Tetragonal Zr2NbRh from first principles

Zr2NbRh was built from Zr2NbAu (P4/mmm) by replacing Au by Rh.

Structure relaxed by r2SCAN in our DFT code. Relaxed separately: PBEsol (our DFT code).

Computing times, on virtual CPUs of a shared AMD EPYC server
Method | k-points | One run
r2SCAN (our DFT code) | 11×11×6 | 28 s on 1 CPU
PBEsol (our DFT code) | 11×11×6 | 22 s on 1 CPU
r2SCAN-L (VASP) | 11×11×6 | not given
SCAN (VASP) | 11×11×6 | not given
HSE06 (our DFT code) | 9×9×5 | 61 s on 2 CPUs
One run is the wall time to compute the 4-atom cell from scratch, at fixed geometry with those k-points, plus any analysis of its bands, orbitals and charges, which differs between methods.

The plasma energy is the unscreened one, from the bands' slopes on the Fermi surface, which was sampled on a fine grid of its own, and not on the k-mesh. It is not the plasmon's energy, which is shifted by transitions between bands. Among metals that have been measured, Drude fits to optical data mostly come within 10% of such values for simple and noble metals. They are up to about 40% lower for transition metals and their compounds, and lower still for strongly correlated ones. The mean over directions is a root mean square. The resistivity is only the part that phonons cause in a perfect, ordered crystal, by the Boltzmann equation with harmonic phonons and no thermal expansion. In tests, half of 74 compounds measured 1.1 to 2 times r2SCAN's value, or 1.2 to 2.1 times PBEsol's, in part from their defects. A quarter measured more, carbides often several times as much, and a few about a third less than was computed. With a mean free path under about 3 nm a real metal's resistivity begins to saturate. That is left out, and may be why PBEsol puts titanium's and vanadium's about 25% high. The mean over directions is the inverse of the mean conductivity, and is near a polycrystal's value.

Property | r2SCAN | PBEsol
Formation energy (eV/atom) | −0.410 | −0.387
Volume per atom (Å³) | 18.90 | 18.31
Resistivity from phonons at 300 K (mean over directions), in μΩ cm | n/a | 38.0
Drude plasma energy (mean over directions), in eV | 4.96 | 5.19

It has no band gap in r2SCAN, and the states at the Fermi level are mainly Zr d and Nb d. It has none in HSE06 either.

At 0 K, r2SCAN finds an imaginary vibration in a supercell of 128 atoms, which may only come from too few k-points.

{"space_group": "P4/mmm (No. 123)", "abc_angstrom": [3.315, 3.315, 6.882], "angles": [90, 90, 90], "sites": [["Zr", "2g", 0, 0, 0.263], ["Nb", "1c", 0.5, 0.5, 0], ["Rh", "1d", 0.5, 0.5, 0.5]]}